Relaxed structures: CaMgFeH6

Biaxial strain was applied to CaMgFeH6 in the (110) plane. Positive strain is tensile. The atoms and the rest of the lattice relaxed, so that the only stress is the imposed one.

CaMgFeH6 (F-43m), relaxed in LDA (VASP):
{"group": "F-43m", "cell": {"a": 6.569}, "sites": [["Ca", "4d", 0.25, 0.25, 0.75], ["Fe", "4a", 0, 0, 0], ["H", "24f", 0, 0, 0.2381], ["Mg", "4c", 0.25, 0.25, 0.25]]}

CaMgFeH6 (F-43m), relaxed in PBE (SIESTA):
{"group": "F-43m", "cell": {"a": 6.738}, "sites": [["Ca", "4d", 0.25, 0.25, 0.75], ["Fe", "4a", 0, 0, 0], ["H", "24f", 0, 0, 0.235], ["Mg", "4c", 0.25, 0.25, 0.25]]}

CaMgFeH6 (F-43m), -1.5% biaxial strain in the (110) plane, relaxed in PBEsol (GPAW):
{"group": "Imm2", "cell": {"a": 4.632, "b": 4.744, "c": 6.55}, "sites": [["Ca", "2b", 0, 0.5, 0.248], ["Fe", "2a", 0, 0, 0.0009], ["H", "2a", 0, 0, 0.2416], ["H", "2a", 0, 0, 0.7606], ["H", "8e", 0.2397, 0.2358, 0.0003], ["Mg", "2b", 0, 0.5, 0.7479]]}

CaMgFeH6 (F-43m), -1.5% biaxial strain in the (110) plane, relaxed in LDA (VASP):
{"group": "Imm2", "cell": {"a": 4.576, "b": 4.686, "c": 6.471}, "sites": [["Ca", "2b", 0, 0.5, 0.752], ["Fe", "2a", 0, 0, 0.9992], ["H", "2a", 0, 0, 0.2403], ["H", "2a", 0, 0, 0.7576], ["H", "8e", 0.2405, 0.2367, 0.9998], ["Mg", "2b", 0, 0.5, 0.2518]]}

CaMgFeH6 (F-43m), -0.75% biaxial strain in the (110) plane, relaxed in PBEsol (GPAW):
{"group": "Imm2", "cell": {"a": 4.667, "b": 4.723, "c": 6.6}, "sites": [["Ca", "2b", 0, 0.5, 0.751], ["Fe", "2a", 0, 0, 0.9996], ["H", "2a", 0, 0, 0.2384], ["H", "2a", 0, 0, 0.7605], ["H", "8e", 0.2385, 0.2366, 0.9998], ["Mg", "2b", 0, 0.5, 0.2512]]}

CaMgFeH6 (F-43m), -0.75% biaxial strain in the (110) plane, relaxed in LDA (VASP):
{"group": "Imm2", "cell": {"a": 4.611, "b": 4.665, "c": 6.52}, "sites": [["Ca", "2b", 0, 0.5, 0.751], ["Fe", "2a", 0, 0, 0.9996], ["H", "2a", 0, 0, 0.2392], ["H", "2a", 0, 0, 0.7597], ["H", "8e", 0.2393, 0.2374, 0.9999], ["Mg", "2b", 0, 0.5, 0.251]]}

CaMgFeH6 (F-43m), +0.75% biaxial strain in the (110) plane, relaxed in PBEsol (GPAW):
{"group": "Imm2", "cell": {"a": 4.683, "b": 4.738, "c": 6.7}, "sites": [["Ca", "2b", 0, 0.5, 0.751], ["Fe", "2a", 0, 0, 0.9995], ["H", "2a", 0, 0, 0.2352], ["H", "2a", 0, 0, 0.7636], ["H", "8e", 0.2381, 0.2361, 0.9998], ["Mg", "2b", 0, 0.5, 0.2514]]}

CaMgFeH6 (F-43m), +0.75% biaxial strain in the (110) plane, relaxed in LDA (VASP):
{"group": "Imm2", "cell": {"a": 4.626, "b": 4.68, "c": 6.619}, "sites": [["Ca", "2b", 0, 0.5, 0.249], ["Fe", "2a", 0, 0, 0.0004], ["H", "2a", 0, 0, 0.2371], ["H", "2a", 0, 0, 0.764], ["H", "8e", 0.2388, 0.2369, 0.0002], ["Mg", "2b", 0, 0.5, 0.7488]]}

CaMgFeH6 (F-43m), +1.5% biaxial strain in the (110) plane, relaxed in PBEsol (GPAW):
{"group": "Imm2", "cell": {"a": 4.664, "b": 4.773, "c": 6.75}, "sites": [["Ca", "2b", 0, 0.5, 0.752], ["Fe", "2a", 0, 0, 0.999], ["H", "2a", 0, 0, 0.2331], ["H", "2a", 0, 0, 0.7645], ["H", "8e", 0.2388, 0.2349, 0.9996], ["Mg", "2b", 0, 0.5, 0.253]]}

CaMgFeH6 (F-43m), +1.5% biaxial strain in the (110) plane, relaxed in LDA (VASP):
{"group": "Imm2", "cell": {"a": 4.607, "b": 4.715, "c": 6.668}, "sites": [["Ca", "2b", 0, 0.5, 0.2481], ["Fe", "2a", 0, 0, 0.0009], ["H", "2a", 0, 0, 0.2362], ["H", "2a", 0, 0, 0.7661], ["H", "8e", 0.2395, 0.2357, 0.0003], ["Mg", "2b", 0, 0.5, 0.7473]]}

CaMgFeH6 (F-43m), +1.5% biaxial strain in the (110) plane, relaxed in r2SCAN (VASP):
{"group": "Imm2", "cell": {"a": 4.685, "b": 4.798, "c": 6.785}, "sites": [["Ca", "2b", 0, 0.5, 0.2478], ["Fe", "2a", 0, 0, 0.0014], ["H", "2a", 0, 0, 0.2339], ["H", "2a", 0, 0, 0.769], ["H", "8e", 0.2371, 0.2329, 0.0009], ["Mg", "2b", 0, 0.5, 0.7445]]}

CaMgFeH6 (F-43m), +1.5% biaxial strain in the (110) plane, relaxed in PBE (SIESTA):
{"group": "Imm2", "cell": {"a": 4.724, "b": 4.836, "c": 6.839}, "sites": [["Ca", "2b", 0, 0.5, 0.7521], ["Fe", "2a", 0, 0, 0.9988], ["H", "2a", 0, 0, 0.2307], ["H", "2a", 0, 0, 0.7668], ["H", "8e", 0.2365, 0.2325, 0.9995], ["Mg", "2b", 0, 0.5, 0.2535]]}

CaMgFeH6 (F-43m), +1.5% biaxial strain in the (110) plane, other dimensions held, relaxed in PBEsol (GPAW):
{"group": "Imm2", "cell": {"a": 4.702, "b": 4.773, "c": 6.75}, "sites": [["Ca", "2b", 0, 0.5, 0.7513], ["Fe", "2a", 0, 0, 0.9993], ["H", "2a", 0, 0, 0.2336], ["H", "2a", 0, 0, 0.7648], ["H", "8e", 0.2373, 0.2348, 0.9997], ["Mg", "2b", 0, 0.5, 0.2521]]}

CaMgFeH6 (F-43m), +1.5% biaxial strain in the (110) plane, other dimensions held, relaxed in LDA (VASP):
{"group": "Imm2", "cell": {"a": 4.645, "b": 4.715, "c": 6.668}, "sites": [["Ca", "2b", 0, 0.5, 0.2488], ["Fe", "2a", 0, 0, 0.0006], ["H", "2a", 0, 0, 0.2359], ["H", "2a", 0, 0, 0.7656], ["H", "8e", 0.238, 0.2356, 0.0002], ["Mg", "2b", 0, 0.5, 0.7481]]}
